Relaxed structures: HfSnO4

Biaxial strain was applied to HfSnO4 in the (001) plane. Positive strain is tensile. Indices refer to the conventional cell of the ordered crystal (Cmmm). On the tetragonal axes of the simpler crystal in which Sn and Hf aren't told apart, (001) is of the type {001}. The atoms and the rest of the lattice relaxed, so that the only stress is the imposed one.

HfSnO4 (Cmmm), +0.8% biaxial strain in the (001) plane, relaxed in PBEsol (VASP):
{"group": "Cmmm", "cell": {"a": 6.828, "b": 6.879, "c": 3.178}, "sites": [["Hf", "2a", 0, 0, 0], ["O", "4h", 0.194, 0, 0.5], ["O", "4i", 0, 0.3045, 0], ["Sn", "2c", 0, 0.5, 0.5]]}

HfSnO4 (Cmmm), +0.8% biaxial strain in the (001) plane, relaxed in PBE (GPAW):
{"group": "Cmmm", "cell": {"a": 6.908, "b": 6.958, "c": 3.21}, "sites": [["Hf", "2a", 0, 0, 0], ["O", "4h", 0.195, 0, 0.5], ["O", "4i", 0, 0.3061, 0], ["Sn", "2c", 0, 0.5, 0.5]]}

HfSnO4 (Cmmm), +1.6% biaxial strain in the (001) plane, relaxed in PBEsol (VASP):
{"group": "Cmmm", "cell": {"a": 6.882, "b": 6.934, "c": 3.163}, "sites": [["Hf", "2a", 0, 0, 0], ["O", "4h", 0.1939, 0, 0.5], ["O", "4i", 0, 0.3044, 0], ["Sn", "2c", 0, 0.5, 0.5]]}

HfSnO4 (Cmmm), +1.6% biaxial strain in the (001) plane, relaxed in PBE (GPAW):
{"group": "Cmmm", "cell": {"a": 6.963, "b": 7.014, "c": 3.195}, "sites": [["Hf", "2a", 0, 0, 0], ["O", "4h", 0.1947, 0, 0.5], ["O", "4i", 0, 0.306, 0], ["Sn", "2c", 0, 0.5, 0.5]]}

HfSnO4 (Cmmm), +2.4% biaxial strain in the (001) plane, relaxed in PBEsol (VASP):
{"group": "Cmmm", "cell": {"a": 6.936, "b": 6.989, "c": 3.149}, "sites": [["Hf", "2a", 0, 0, 0], ["O", "4h", 0.1937, 0, 0.5], ["O", "4i", 0, 0.3044, 0], ["Sn", "2c", 0, 0.5, 0.5]]}

HfSnO4 (Cmmm), +2.4% biaxial strain in the (001) plane, relaxed in PBE (GPAW):
{"group": "Cmmm", "cell": {"a": 7.018, "b": 7.069, "c": 3.182}, "sites": [["Hf", "2a", 0, 0, 0], ["O", "4h", 0.1944, 0, 0.5], ["O", "4i", 0, 0.3062, 0], ["Sn", "2c", 0, 0.5, 0.5]]}

HfSnO4 (Cmmm), +2.4% biaxial strain in the (001) plane, other dimensions held, relaxed in PBEsol (VASP):
{"group": "Cmmm", "cell": {"a": 6.936, "b": 6.989, "c": 3.195}, "sites": [["Hf", "2a", 0, 0, 0], ["O", "4h", 0.1926, 0, 0.5], ["O", "4i", 0, 0.305, 0], ["Sn", "2c", 0, 0.5, 0.5]]}

HfSnO4 (Cmmm), +2.4% biaxial strain in the (001) plane, other dimensions held, relaxed in PBE (GPAW):
{"group": "Cmmm", "cell": {"a": 7.018, "b": 7.069, "c": 3.226}, "sites": [["Hf", "2a", 0, 0, 0], ["O", "4h", 0.1934, 0, 0.5], ["O", "4i", 0, 0.3067, 0], ["Sn", "2c", 0, 0.5, 0.5]]}
